Relaxed structures: Ti2Ag

Films of Ti2Ag with (100) faces were cut to different thicknesses. Each has the bulk's composition, and bare surfaces. The in-plane lattice was held at the bulk's, and all atoms relaxed.

Ti2Ag (I4/mmm), relaxed in r2SCAN+D3(BJ):
{"group": "I4/mmm", "cell": {"a": 2.908, "c": 11.848}, "sites": [["Ag", "2a", 0, 0, 0], ["Ti", "4e", 0, 0, 0.3285]]}

The (100) surface of Ti2Ag (I4/mmm), 4.4 Å film, relaxed in r2SCAN:
9
Lattice="11.9086 0 0 0 2.9331 0 0 0 15.9001" pbc="T T F"
Ag 5.954 1.467 6.213
Ti 2.231 1.467 6.713
Ti 9.678 1.467 6.713
Ag 0 0 7.95
Ti 4.238 0 7.95
Ti 7.67 0 7.95
Ti 2.231 1.467 9.187
Ti 9.678 1.467 9.187
Ag 5.954 1.467 9.687

The (100) surface of Ti2Ag (I4/mmm), 4.4 Å film, relaxed in PBEsol:
9
Lattice="11.8577 0 0 0 2.8981 0 0 0 15.9001" pbc="T T F"
Ag 5.929 1.449 6.257
Ti 2.235 1.449 6.719
Ti 9.622 1.449 6.719
Ag 0 0 7.95
Ti 4.207 0 7.95
Ti 7.65 0 7.95
Ti 2.235 1.449 9.181
Ti 9.622 1.449 9.181
Ag 5.929 1.449 9.643

The (100) surface of Ti2Ag (I4/mmm), 4.4 Å film, relaxed in r2SCAN+D3(BJ):
9
Lattice="11.8477 0 0 0 2.9077 0 0 0 15.9001" pbc="T T F"
Ag 5.924 1.454 6.194
Ti 2.228 1.454 6.708
Ti 9.619 1.454 6.708
Ag 0 0 7.95
Ti 4.226 0 7.95
Ti 7.621 0 7.95
Ti 2.228 1.454 9.192
Ti 9.619 1.454 9.192
Ag 5.924 1.454 9.706

The (100) surface of Ti2Ag (I4/mmm), 5.8 Å film, relaxed in r2SCAN:
12
Lattice="11.9086 0 0 0 2.9331 0 0 0 17.3502" pbc="T T F"
Ti 2.596 1.467 6.541
Ti 9.312 1.467 6.541
Ag 5.954 1.467 6.648
Ag 0 0 7.173
Ti 4.115 0 8.235
Ti 7.793 0 8.235
Ti 1.839 1.467 9.116
Ti 10.07 1.467 9.116
Ag 5.954 1.467 10.177
Ag 0 0 10.702
Ti 3.358 0 10.81
Ti 8.55 0 10.81

The (100) surface of Ti2Ag (I4/mmm), 5.8 Å film, relaxed in PBEsol:
12
Lattice="11.8577 0 0 0 2.8981 0 0 0 17.3502" pbc="T T F"
Ti 2.612 1.449 6.572
Ti 9.246 1.449 6.572
Ag 5.929 1.449 6.675
Ag 0 0 7.193
Ti 4.113 0 8.258
Ti 7.745 0 8.258
Ti 1.816 1.449 9.092
Ti 10.042 1.449 9.092
Ag 5.929 1.449 10.157
Ag 0 0 10.675
Ti 3.317 0 10.779
Ti 8.541 0 10.779

The (100) surface of Ti2Ag (I4/mmm), 5.8 Å film, relaxed in r2SCAN+D3(BJ):
12
Lattice="11.8477 0 0 0 2.9077 0 0 0 17.3502" pbc="T T F"
Ti 2.605 1.454 6.539
Ti 9.242 1.454 6.539
Ag 5.924 1.454 6.637
Ag 0 0 7.156
Ti 4.106 0 8.248
Ti 7.741 0 8.248
Ti 1.818 1.454 9.102
Ti 10.03 1.454 9.102
Ag 5.924 1.454 10.194
Ag 0 0 10.713
Ti 3.318 0 10.812
Ti 8.529 0 10.812

The (100) surface of Ti2Ag (I4/mmm), 7.3 Å film, relaxed in r2SCAN:
15
Lattice="11.9086 0 0 0 2.9331 0 0 0 18.8002" pbc="T T F"
Ag 5.954 1.467 6.478
Ti 2.16 1.467 6.585
Ti 9.749 1.467 6.585
Ag 0 0 7.713
Ti 3.92 0 7.949
Ti 7.988 0 7.949
Ti 1.987 1.467 9.4
Ag 5.954 1.467 9.4
Ti 9.922 1.467 9.4
Ti 3.92 0 10.851
Ti 7.988 0 10.851
Ag 0 0 11.087
Ti 2.16 1.467 12.215
Ti 9.749 1.467 12.215
Ag 5.954 1.467 12.322

The (100) surface of Ti2Ag (I4/mmm), 7.3 Å film, relaxed in PBEsol:
15
Lattice="11.8577 0 0 0 2.8981 0 0 0 18.8002" pbc="T T F"
Ag 5.929 1.449 6.506
Ti 2.169 1.449 6.628
Ti 9.689 1.449 6.628
Ag 0 0 7.754
Ti 3.92 0 7.976
Ti 7.938 0 7.976
Ti 1.972 1.449 9.4
Ag 5.929 1.449 9.4
Ti 9.886 1.449 9.4
Ti 3.92 0 10.825
Ti 7.938 0 10.825
Ag 0 0 11.046
Ti 2.169 1.449 12.172
Ti 9.689 1.449 12.172
Ag 5.929 1.449 12.294

The (100) surface of Ti2Ag (I4/mmm), 7.3 Å film, relaxed in r2SCAN+D3(BJ):
15
Lattice="11.8477 0 0 0 2.9077 0 0 0 18.8002" pbc="T T F"
Ag 5.924 1.454 6.476
Ti 2.156 1.454 6.582
Ti 9.692 1.454 6.582
Ag 0 0 7.714
Ti 3.903 0 7.954
Ti 7.944 0 7.954
Ti 1.968 1.454 9.4
Ag 5.924 1.454 9.4
Ti 9.88 1.454 9.4
Ti 3.903 0 10.846
Ti 7.944 0 10.846
Ag 0 0 11.086
Ti 2.156 1.454 12.219
Ti 9.692 1.454 12.219
Ag 5.924 1.454 12.324
